Crystal record: Be2Zn2TeS3 (Cm)

Be2Zn2TeS3 was built from BeZnTe2 (R3m; itself made from ZnTe by substitution) by replacing 75% of the Te by S in an ordered pattern.

How was it computed?
We optimised the atoms and lattice with plane-wave PBEsol in VASP, keeping the symmetry. We then ran G0W0@r2SCAN (VASP) on the result. For comparison we relaxed it with the machine-learned potential PET-MAD-S 1.6.

Computing times, on virtual CPUs of a shared AMD EPYC server
Method | k-points | One run
PBEsol (VASP) | 6×4×6 | 2 min on 1 CPU
DD-RSH-CAM (VASP) | 4×2×4 | 3.1 min on 8 CPUs
G0W0@r2SCAN (VASP) | 4×2×4 | 20 min on 16 CPUs
evGW0@r2SCAN (VASP) | 3×2×3 | 12 min on 16 CPUs
PET-MAD-S 1.6 | n/a | under 1 s on 1 CPU
One run is the wall time to compute the 8-atom cell from scratch, at fixed geometry with those k-points, plus any analysis of its bands, orbitals and charges, which differs between methods. One run of DD-RSH-CAM (VASP) leaves out the run for its permittivity.

The G0W0@r2SCAN gap is rough, as its basis and k-mesh aren't fully converged. Spin-orbit coupling is left out of the properties listed below, though the crystal holds Te. The formation energy's elemental references include the S8 molecule.

Where are the atoms?
The crystal is monoclinic, Cm (No. 8), with a = 12.377 Å, b = 3.752 Å, c = 6.482 Å, β = 100.2°. Its sites are Be 2a (0.6208, 0, 0.900), 2a (0.1151, 0, 0.343); Zn 2a (0.8929, 0, 0.631), 2a (0.3688, 0, 0.125); Te 2a (0.6811, 0, 0.560); S 2a (0.1765, 0, 0.059), 2a (0.9440, 0, 0.305), 2a (0.4508, 0, 0.828).

What does the calculation predict?
Property | PBEsol | G0W0@r2SCAN | PET-MAD-S 1.6
Band gap (eV) | 2.00 | 3.40 | n/a
Formation energy (eV/atom) | −0.753 | n/a | −0.929
Volume per atom (Å³) | 18.52 | n/a | 18.85
Mean static permittivity | 8.9 | n/a | n/a

In PBEsol the gap is direct in this ordered cell; the valence edge is mainly Te p and S p; the conduction edge is mainly Zn s and S s. The self-consistent evGW0@r2SCAN in the program VASP gives a band gap of 3.47 eV.

What is known of its stability?
At 0 K, PBEsol finds no imaginary vibration at the zone centre. Its PBEsol energy of mixing from BeZnTe2 and BeZnS2 in the R3m structure is +15 meV/atom.